Relaxed structures: MgZnSe2

In MgZnSe2, one Zn atom in 7 was replaced by Al, Cu or Ga. All runs used one cell of 28 atoms, in which the atoms and the lattice relaxed.

Ga substituting for Zn in MgZnSe2 (R-3m), 1 in 7, relaxed in PBE (VASP):
{"group": "R-3", "cell": {"a": 10.205, "c": 18.915}, "sites": [["Ga", "3a", 0, 0, 0], ["Mg", "3b", 0, 0, 0.5], ["Mg", "18f", 0.0502, 0.812, 0.1663], ["Se", "6c", 0, 0, 0.2533], ["Se", "18f", 0.0481, 0.8093, 0.9189], ["Se", "18f", 0.0484, 0.8097, 0.4144], ["Zn", "18f", 0.0446, 0.8096, 0.6662]]}
